Relaxed structures: Ta4NbMo5

In Ta4NbMo5, every Ta atom was replaced by Ti or W. Each began in the structure of Ta4NbMo5, and the atoms and the lattice relaxed within its symmetry.

Ti4NbMo5 (P4/mmm), relaxed in PBEsol (GPAW):
{"group": "P4/mmm", "cell": {"a": 3.143, "c": 15.673}, "sites": [["Mo", "1d", 0.5, 0.5, 0.5], ["Mo", "2h", 0.5, 0.5, 0.1017], ["Mo", "2h", 0.5, 0.5, 0.3029], ["Nb", "1a", 0, 0, 0], ["Ti", "2g", 0, 0, 0.2025], ["Ti", "2g", 0, 0, 0.4006]]}

W4NbMo5 (P4/mmm), held on the lattice of Ta4NbMo5, relaxed in r2SCAN (VASP):
{"group": "P4/mmm", "cell": {"a": 3.221, "c": 16.08}, "sites": [["Mo", "1d", 0.5, 0.5, 0.5], ["Mo", "2h", 0.5, 0.5, 0.1041], ["Mo", "2h", 0.5, 0.5, 0.302], ["Nb", "1a", 0, 0, 0], ["W", "2g", 0, 0, 0.2015], ["W", "2g", 0, 0, 0.4006]]}

W4NbMo5 (P4/mmm), held on the lattice of Ta4NbMo5, relaxed in PBEsol (GPAW):
{"group": "P4/mmm", "cell": {"a": 3.197, "c": 15.966}, "sites": [["Mo", "1d", 0.5, 0.5, 0.5], ["Mo", "2h", 0.5, 0.5, 0.1037], ["Mo", "2h", 0.5, 0.5, 0.3019], ["Nb", "1a", 0, 0, 0], ["W", "2g", 0, 0, 0.2014], ["W", "2g", 0, 0, 0.4006]]}
